Magnetic moments of Co7Ga6Ge2 (Fd-3m)

The starting structure is that of Ni7Zn6Ge2 (Fd-3m), with Ni replaced by Co, and Zn replaced by Ga.

Method
VASP relaxed the atoms and the lattice in PBE, with PBE PAW potentials (Co, Ga_d, Ge_d), a 520 eV cutoff, Gaussian smearing of 0.1 eV and 4×4×4 k-points along the computed cell's own vectors. The spins are collinear and spin–orbit coupling is left out, so no moment has an orbital part. An atom's moment is the part within a sphere round it, so the atoms' moments needn't add up to the cell's. In a test, a search of spin orders like the one below ended with antiparallel spins for three in four known antiferromagnets, and with parallel ones for seven in eight ferromagnets.

Computing times, on virtual CPUs of a shared Intel Xeon server
Method | k-points | Work | Runs | Total CPU time
PBE (VASP) | 4×4×4 | 1 cell of 30 atoms, relaxed | 4 | 6.7 h
A total includes any relaxation, mostly from another method's geometry, and further runs for band edges, spin states, other properties or references, whose cells and meshes can differ.

The PBE formation energy is against the pure elements, each relaxed by the same method, and has no fitted corrections. In a test on known compounds, such values lay typically 0.05 eV per atom from measured enthalpies, and over 0.18 in one case of ten. It doesn't show whether the crystal is stable against other compounds.

Results
Property | Method and value
Net spin moment of the 30-atom cell | PBE gives 1.24 μB
Formation energy | PBE gives −0.207 eV/atom
Volume | PBE gives 12.61 Å³ per atom

In PBE the state given has antiparallel spins that don't cancel, and no gap or one of under 0.1 eV. Its spins started with sizes of 2.5 μB on Co. The crystal was first relaxed from a start with parallel spins, and two other patterns of signs were then tried at that geometry. The first state is the one given. The nearest other had no atom with a moment of 0.1 μB or more, with a net moment of 0.00 μB for this cell, and lay 1 meV per atom of Co above it. So small a difference leaves the true order open. The relaxation kept the symmetry of the atoms and their starting spins. Any distortions of under 0.02 Å were then averaged out.

Structure
The crystal is cubic (Fd-3m). Its 30-atom cell in JSON:
{"lattice_angstrom": [[0.0, 5.7397, 5.7397], [5.7397, 0.0, 5.7397], [5.7397, 5.7397, 0.0]], "species": ["Co", "Co", "Co", "Co", "Co", "Co", "Co", "Co", "Co", "Co", "Co", "Co", "Co", "Co", "Ga", "Ga", "Ga", "Ga", "Ga", "Ga", "Ga", "Ga", "Ga", "Ga", "Ga", "Ga", "Ge", "Ge", "Ge", "Ge"], "fractional": [[0.75, 0.25, 0.75], [0.0, 0.5, 0.5], [0.5, 0.0, 0.0], [0.0, 0.5, 0.0], [0.5, 0.5, 0.0], [0.0, 0.0, 0.5], [0.75, 0.75, 0.25], [0.25, 0.75, 0.75], [0.75, 0.25, 0.25], [0.25, 0.25, 0.75], [0.5, 0.0, 0.5], [0.25, 0.75, 0.25], [0.5, 0.5, 0.5], [0.75, 0.75, 0.75], [0.3729, 0.3729, 0.3729], [0.3687, 0.8771, 0.8771], [0.8771, 0.3687, 0.8771], [0.8771, 0.8771, 0.3687], [0.3729, 0.8813, 0.3729], [0.3729, 0.3729, 0.8813], [0.8813, 0.3729, 0.3729], [0.8771, 0.8771, 0.8771], [0.625, 0.625, 0.625], [0.125, 0.625, 0.625], [0.625, 0.125, 0.625], [0.625, 0.625, 0.125], [0.125, 0.125, 0.125], [0.625, 0.125, 0.125], [0.125, 0.625, 0.125], [0.125, 0.125, 0.625]]}

Spin moments in μB, in the same order of atoms:
PBE: 0.14 0.14 0.14 0.14 0.14 0.14 0.14 0.14 0.14 0.14 0.14 0.14 −0.16 −0.16 0.00 0.00 0.00 0.00 0.00 0.00 0.00 0.00 −0.01 −0.01 −0.01 −0.01 0.00 0.00 0.00 0.00